Orthorhombic ZnSiO3 from first principles

ZnSiO3 was modelled from MgSiO3 (Cmcm) by replacing Mg by Zn.

Structure relaxed by r2SCAN in the program VASP. Also run on that structure: the hybrid HSE06 (VASP). Relaxed separately: PBEsol (VASP).

Computing times, on virtual CPUs of a shared Intel Xeon server
Method | k-points | One run
r2SCAN (VASP) | 10×10×4 | not given
PBEsol (VASP) | 10×10×4 | not given
r2SCAN+D3(BJ) (GPAW) | 10×10×4 | 13 min on 8 CPUs
PBE0 (Quantum ESPRESSO) | 6×6×2 | not given
HSE06 (VASP) | 6×6×3 | not given
RPA@r2SCAN (VASP) | n/a | not given
HSE06+BSE (VASP) | 9×9×4 | not given
One run is the wall time to compute the 10-atom cell from scratch, at fixed geometry with those k-points, plus any analysis of its bands, orbitals and charges, which differs between methods. Semilocal runs correct the energies, forces and stresses of HSE06 (VASP) for a coarse k-mesh, and a single run's time leaves them out. The time of a method with +BSE in its name includes its semilocal bands and screening, but not the run whose gap it borrows. The RPA's time for a cell covers about twenty starts of its program, on the primitive cell and several k-meshes, which count as one run.

A machine-learned potential finds that this structure, once disturbed, distorts and gains at least 84 meV per atom. Optical values are for the mean permittivity over polarisations, from direct transitions, broadened by 0.1 eV or more, and lack excitons, local fields and phonons. They have a k-mesh of their own (22×22×10), which can leave them a few per cent off. For HSE06 they come from the transitions of r2SCAN, all moved by the difference between the direct gaps, which can jump by a few tenths of an eV where that gap changes its k-point or its bands. The onset of absorption is not the band gap. In tests on known crystals, it was typically 23% too low in PBEsol and 8% too low in r2SCAN, but 9% too high with the hybrid HSE06. In tests on transparent crystals, the index at 589 nm was typically 11% too high in PBEsol and 6% too high in r2SCAN, and 3 or 4% off with the hybrid HSE06. The HSE06 k-mesh is coarse, which can put its gap about 0.05 eV off.

The crystal is orthorhombic (Cmcm). Its primitive cell in POSCAR format:
ZnSiO3
1.0
1.3407 -4.6326 0
1.3407 4.6326 0
0 0 6.7454
O Zn Si
6 2 2
Direct
0.0702 0.9298 0.25
0.9298 0.0702 0.75
0.6232 0.3768 0.5541
0.3768 0.6232 0.4459
0.3768 0.6232 0.0541
0.6232 0.3768 0.9459
0.7385 0.2615 0.25
0.2615 0.7385 0.75
0 0 0
0 0 0.5

Zn has 8 O at 2.06 to 2.31 Å; Si has 6 O at 1.80 to 1.81 Å.

At 0 K, PBEsol finds it unstable against strain. The RPA's numerical error is about 5 meV per atom in a crystal with a clear gap and 15 in one without, or at times three times that, so it doesn't resolve smaller differences. In RPA@r2SCAN (VASP), at the r2SCAN geometry, this crystal's formation energy from the elements is −2.276 eV/atom.

Property | r2SCAN | HSE06 | PBEsol
Band gap (eV) | 3.68 | 4.87 | 2.86
Formation energy (eV/atom) | −2.224 | n/a | −2.105
Volume per atom (Å³) | 8.38 | n/a | 8.41
Onset of strong absorption (10 per μm), in eV | 5.40 | 6.34 | 4.63
Reflectance at 589 nm (%) | 10.2 | 9.1 | 12.5
Refractive index at 589 nm | 1.94 | 1.86 | 2.09

In r2SCAN the gap is indirect; the valence edge is mainly O p; the conduction edge is mainly Zn s and O s. Excitons were added by the Bethe-Salpeter equation (HSE06+BSE, in VASP), on PBEsol bands moved rigidly to the gap of HSE06. The equation's k-mesh and limited bands can put its refractive index 5% off, or 10% near the absorption edge. HSE06's gap is often 1 to 3 eV too narrow in a wide-gap crystal, and about 1 eV in a thin film, which puts the excitons too low by as much, and an index up to 15% too high. In HSE06+BSE, the mean refractive index at 589 nm is 2.00.